Relaxed structures: MgTe

In MgTe, one Mg atom in 14 was replaced by Cd or Bi. All runs used one cell of 28 atoms, in which the atoms and the lattice relaxed.

Cd substituting for Mg in MgTe (R-3m), 1 in 14, relaxed in r2SCAN+D3(BJ) (our DFT code):
{"group": "R3", "cell": {"a": 12.228, "c": 21.308}, "sites": [["Cd", "3a", 0, 0, 0.3121], ["Mg", "3a", 0, 0, 0.5454], ["Mg", "9b", 0.0473, 0.2364, 0.2134], ["Mg", "9b", 0.0479, 0.2377, 0.9776], ["Mg", "9b", 0.1426, 0.7135, 0.3108], ["Mg", "9b", 0.1432, 0.7149, 0.5456], ["Te", "3a", 0, 0, 0.173], ["Te", "3a", 0, 0, 0.6809], ["Te", "9b", 0.0484, 0.239, 0.8426], ["Te", "9b", 0.0485, 0.2416, 0.3494], ["Te", "9b", 0.1429, 0.715, 0.1758], ["Te", "9b", 0.143, 0.7145, 0.681]]}

Cd substituting for Mg in MgTe (R-3m), 1 in 14, relaxed in rVV10 (our DFT code):
{"group": "R3", "cell": {"a": 12.362, "c": 21.211}, "sites": [["Cd", "3a", 0, 0, 0.3131], ["Mg", "3a", 0, 0, 0.5443], ["Mg", "9b", 0.0472, 0.236, 0.2128], ["Mg", "9b", 0.0477, 0.2375, 0.9784], ["Mg", "9b", 0.1426, 0.7134, 0.3114], ["Mg", "9b", 0.1432, 0.7149, 0.5446], ["Te", "3a", 0, 0, 0.1704], ["Te", "3a", 0, 0, 0.6828], ["Te", "9b", 0.0485, 0.2392, 0.8407], ["Te", "9b", 0.0487, 0.2427, 0.3519], ["Te", "9b", 0.1428, 0.7143, 0.6829], ["Te", "9b", 0.1429, 0.7153, 0.1738]]}

Cd substituting for Mg in MgTe (R-3m), 1 in 14, relaxed in HSE06+D3(BJ) (VASP):
{"group": "R3", "cell": {"a": 12.049, "c": 20.385}, "sites": [["Cd", "3a", 0, 0, 0.6865], ["Mg", "3a", 0, 0, 0.4557], ["Mg", "9b", 0.0468, 0.8094, 0.3551], ["Mg", "9b", 0.0484, 0.8099, 0.1222], ["Mg", "9b", 0.1436, 0.4292, 0.6881], ["Mg", "9b", 0.1443, 0.4304, 0.4541], ["Te", "3a", 0, 0, 0.315], ["Te", "3a", 0, 0, 0.831], ["Te", "9b", 0.0477, 0.8095, 0.9817], ["Te", "9b", 0.0485, 0.8096, 0.4949], ["Te", "9b", 0.1395, 0.4242, 0.3131], ["Te", "9b", 0.1428, 0.4275, 0.828]]}

Bi substituting for Mg in MgTe (R-3m), 1 in 14, spin-polarized, relaxed in r2SCAN+D3(BJ) (our DFT code):
{"group": "R3", "cell": {"a": 12.311, "c": 21.357}, "sites": [["Bi", "3a", 0, 0, 0.6256], ["Mg", "3a", 0, 0, 0.461], ["Mg", "9b", 0.04, 0.8078, 0.3598], ["Mg", "9b", 0.0472, 0.8099, 0.1246], ["Mg", "9b", 0.1474, 0.4359, 0.6916], ["Mg", "9b", 0.1516, 0.4412, 0.4527], ["Te", "3a", 0, 0, 0.3235], ["Te", "3a", 0, 0, 0.8318], ["Te", "9b", 0.0458, 0.8077, 0.9882], ["Te", "9b", 0.0515, 0.8082, 0.4926], ["Te", "9b", 0.1242, 0.4039, 0.3187], ["Te", "9b", 0.1409, 0.4259, 0.8246]]}

Bi substituting for Mg in MgTe (R-3m), 1 in 14, spin-polarized, relaxed in rVV10 (our DFT code):
{"group": "R3", "cell": {"a": 12.452, "c": 21.318}, "sites": [["Bi", "3a", 0, 0, 0.1946], ["Mg", "3a", 0, 0, 0.033], ["Mg", "9b", 0.0391, 0.8074, 0.9304], ["Mg", "9b", 0.0474, 0.8104, 0.697], ["Mg", "9b", 0.1479, 0.4362, 0.2626], ["Mg", "9b", 0.1526, 0.4427, 0.0246], ["Te", "3a", 0, 0, 0.4067], ["Te", "3a", 0, 0, 0.8928], ["Te", "9b", 0.0459, 0.8081, 0.5577], ["Te", "9b", 0.0516, 0.8077, 0.0654], ["Te", "9b", 0.1234, 0.403, 0.8889], ["Te", "9b", 0.1409, 0.4256, 0.3978]]}

Bi substituting for Mg in MgTe (R-3m), 1 in 14, spin-polarized, relaxed in HSE06+D3(BJ) (VASP):
{"group": "R3", "cell": {"a": 12.138, "c": 20.415}, "sites": [["Bi", "3a", 0, 0, 0.6294], ["Mg", "3a", 0, 0, 0.4613], ["Mg", "9b", 0.039, 0.8077, 0.359], ["Mg", "9b", 0.0481, 0.8103, 0.1258], ["Mg", "9b", 0.1481, 0.4366, 0.6906], ["Mg", "9b", 0.1501, 0.4394, 0.453], ["Te", "3a", 0, 0, 0.3188], ["Te", "3a", 0, 0, 0.8331], ["Te", "9b", 0.0457, 0.8076, 0.9839], ["Te", "9b", 0.0515, 0.8086, 0.4968], ["Te", "9b", 0.1216, 0.4004, 0.3148], ["Te", "9b", 0.1418, 0.426, 0.8285]]}
